Crystal record: Dy2Mn3Sb3O14 (C2/m)

The starting structure is Materials Project mp-1225368.

Method
VASP relaxed the atoms and the lattice in PBE+U, with PBE PAW potentials (O, Mn_pv, Sb, Dy_3), a 520 eV cutoff, Gaussian smearing of 0.05 eV, U = 3.9 eV on Mn d and 4×4×4 k-points along the computed cell's own vectors. r2SCAN was run once at that geometry, with no U, from the same starting spins. The spins are collinear and spin–orbit coupling is left out, so no moment has an orbital part. An atom's moment is the part within a sphere round it, so the atoms' moments needn't add up to the cell's. In a test, such moments on V to Ni lay typically 0.2 to 0.4 μB from measured ordered moments. In a test, a search of spin orders like the one below ended with antiparallel spins for three in four known antiferromagnets, and with parallel ones for seven in eight ferromagnets.

Computing times, on virtual CPUs of a shared Intel Xeon server
Method | k-points | Work | Runs | Total CPU time
PBE+U (VASP) | 4×4×4 | 1 cell of 22 atoms, relaxed | 4 | 3.1 h
r2SCAN (VASP) | 4×4×4 | 1 cell of 22 atoms, fixed geometry | 1 | 91 min
A total includes any relaxation, mostly from another method's geometry, and further runs for band edges, spin states, other properties or references, whose cells and meshes can differ.

The 4f electrons of Dy are frozen in the core, as in Dy³⁺, so no computed moment includes theirs. By Hund's rules the free ion has 10 μB, from spin and orbit together, and a crystal's field can lower that. The PBE+U formation energy is against the pure elements, each relaxed by the same method but with no U on Mn. It includes the fitted corrections of Wang et al. (2021) that the Materials Project uses: −0.687 eV for each O and −1.668 eV for each Mn. In a test on known compounds, such values lay typically 0.05 eV per atom from measured enthalpies, and over 0.18 in one case of ten. It doesn't show whether the crystal is stable against other compounds.

Structure
The crystal is monoclinic, C2/m (No. 12), with a = 12.545 Å, b = 7.343 Å, c = 7.245 Å, β = 124.6°. These and the sites are of the conventional cell, and the computed one has 22 atoms.

Element | Site | Position | Spin moment in PBE+U, without the 4f electrons of Dy (μB) | Spin moment in r2SCAN, without the 4f electrons of Dy (μB)
O | 4i | 0.0747, 0, 0.8210 | −0.02 | 0.00
O | 4i | 0.3314, 0, 0.5935 | 0.00 | 0.01
O | 8j | 0.1245, 0.2179, 0.5751 | 0.02 | 0.04
O | 8j | 0.1221, 0.2072, 0.1678 | 0.01 | 0.02
O | 4i | 0.3700, 0, 0.1184 | 0.02 | 0.05
Mn | 4e | 1/4, 1/4, 0 | 4.67 | 4.60
Mn | 2c | 0, 0, 1/2 | 3.88 | 3.76
Sb | 2a | 0, 0, 0 | 0.01 | 0.01
Sb | 4f | 1/4, 1/4, 1/2 | 0.01 | 0.02
Dy | 2b | 0, 1/2, 0 | 0.01 | 0.01
Dy | 2d | 0, 1/2, 1/2 | 0.02 | 0.02

Results
Property | Method and value
Net spin moment of the 22-atom cell, without the 4f electrons of Dy | PBE+U gives 14.00 μB, r2SCAN gives 14.00 μB
Formation energy | PBE+U gives −2.456 eV/atom
Volume | PBE+U gives 12.48 Å³ per atom

In PBE+U the state given has parallel spins, and a gap at the computed k-points. Its spins started with sizes of 5 μB on Mn. The crystal was first relaxed from a start with parallel spins, and two other patterns of signs were then tried at that geometry. The first state is the one given. The nearest other had antiparallel spins that don't cancel, with a net moment of 4.00 μB for this cell, and lay within 1 meV per atom of Mn of it, above or below. So small a difference leaves the true order open. The relaxation kept the symmetry of the atoms and their starting spins. Any distortions of under 0.02 Å were then averaged out.